La2In2Zn2TeSe5 (Pm)

This crystal was built from LaInZnTe3 (P21/m) by replacing 83.3% of the Te by Se in an ordered pattern.

Structure relaxed by HSE06 in our DFT code. Also run on that structure: AM05+U (VASP; U = 7.5 eV on Zn d). Relaxed separately: r2SCAN (our DFT code).

Computing times, on virtual CPUs of a shared AMD EPYC server
Method | k-points | One run
HSE06 (our DFT code) | 2×4×2 | 1.8 min on 2 CPUs
r2SCAN (our DFT code) | 3×6×3 | 2.7 min on 1 CPU
AM05+U (VASP) | 3×6×3 | not given
One run is the wall time to compute the 12-atom cell from scratch, at fixed geometry with those k-points, plus any analysis of its bands, orbitals and charges, which differs between methods. Semilocal runs correct the energies, forces and stresses of HSE06 (our DFT code) for a coarse k-mesh, and a single run's time leaves them out.

Spin-orbit coupling is left out of the properties listed below, though the crystal holds Te. The HSE06 k-mesh is coarse, which can put its gap about 0.05 eV off.

The crystal is monoclinic (Pm). Its primitive cell in extended XYZ format, in Å:
12
Lattice="9.4019 0 0.3101 0 4.2935 0 -2.7403 0 9.4571" pbc="T T T"
Zn 3.807 3.22 5.863
Zn 2.891 1.073 3.824
In 6.146 3.22 2.238
In 0.624 1.073 7.607
Se -1.799 3.22 7.983
Se 8.445 1.073 1.771
Se 1.678 3.22 4.555
Se 5.019 1.073 5.169
Se 3.24 1.073 1.402
Te 3.178 3.22 8.438
La 1.17 3.22 1.519
La 5.569 1.073 8.234

Property | Method and value
Band gap (eV) | HSE06 gives 1.63, r2SCAN gives 1.23, AM05+U gives 1.08
Formation energy (eV/atom) | HSE06 gives −1.197, r2SCAN gives −1.204
Volume per atom (Å³) | HSE06 gives 32.12, r2SCAN gives 31.68
Bulk modulus (GPa) | HSE06 gives 17, r2SCAN gives 20
Harmonic-mean electron mass (m_e) | HSE06 gives 0.326, r2SCAN gives 0.321

In HSE06 the gap is indirect.

At 0 K, PBEsol in our DFT code finds no imaginary vibration at the zone centre. Its HSE06 energy of mixing from LaInZnTe3 and LaInZnSe3 in the P21/m structure is +6 meV/atom.